Crystal record: Sb2SeSTe (P2/m)

This crystal was derived from Ga2Se2Te (R-3m; itself made from Sb2Se2Te by substitution) by replacing Ga by Sb, then replacing 50% of the Se by S in an ordered pattern.

How was it computed?
The geometry is from PBE+D3(BJ) (our DFT code, 420 eV cutoff) under symmetry constraints. Single-point runs followed with the hybrid HSE06 (VASP). Values from the machine-learned potential PET-MAD-S 1.6+D3(BJ) follow a separate relaxation.

Computing times, on virtual CPUs of a shared Intel Xeon (Granite Rapids) server
Method | k-points | One run
PBE+D3(BJ) (our DFT code) | 7×4×3 | 2.6 min on 1 CPU
r2SCAN+rVV10 (our DFT code) | 7×4×3 | 85 s on 1 CPU
HSE06 (VASP) | 4×2×2 | not given
PET-MAD-S 1.6+D3(BJ) | n/a | under 1 s on 1 CPU
One run is the wall time to compute the 10-atom cell from scratch, at fixed geometry with those k-points, plus any analysis of its bands, orbitals and charges, which differs between methods.

Spin-orbit coupling is left out of the properties listed below, though the crystal holds Te. The formation energy's elemental references include the S8 molecule.

What does the calculation predict?
Method | Band gap (eV) | Formation energy (eV/atom) | Volume per atom (Å³) | Bulk modulus (GPa)
PBE+D3(BJ) | 0.38 | −0.205 | 27.10 | n/a
HSE06 | 0.71 | n/a | n/a | n/a
PET-MAD-S 1.6+D3(BJ) | n/a | −0.199 | 27.86 | 36

In PBE+D3(BJ) the gap is indirect; the valence edge is mainly Se p and S p; the conduction edge is mainly Sb p. Local-orbital LDA in the program CP2K disagrees on the band gap, giving 0.10 eV.

What is known of its stability?
At 0 K, PBE+D3(BJ) finds no imaginary vibration at the zone centre, though r2SCAN+rVV10 in our DFT code finds it unstable, with imaginary vibration at the zone centre (down to 39i cm⁻¹).

Where are the atoms?
data_Sb2SeSTe
_symmetry_space_group_name_H-M 'P2/m'
_symmetry_Int_Tables_number 10
_cell_length_a 7.028
_cell_length_b 4.063
_cell_length_c 9.76
_cell_angle_alpha 90
_cell_angle_beta 103.49
_cell_angle_gamma 90
loop_
_atom_site_label
_atom_site_fract_x
_atom_site_fract_y
_atom_site_fract_z
Sb1 0.0921 0.5 0.7804
Sb2 0.4007 0 0.2175
Se1 0.2107 0 0.6199
S1 0.2843 0.5 0.3601
Te1 0 0 0
Te2 0.5 0.5 0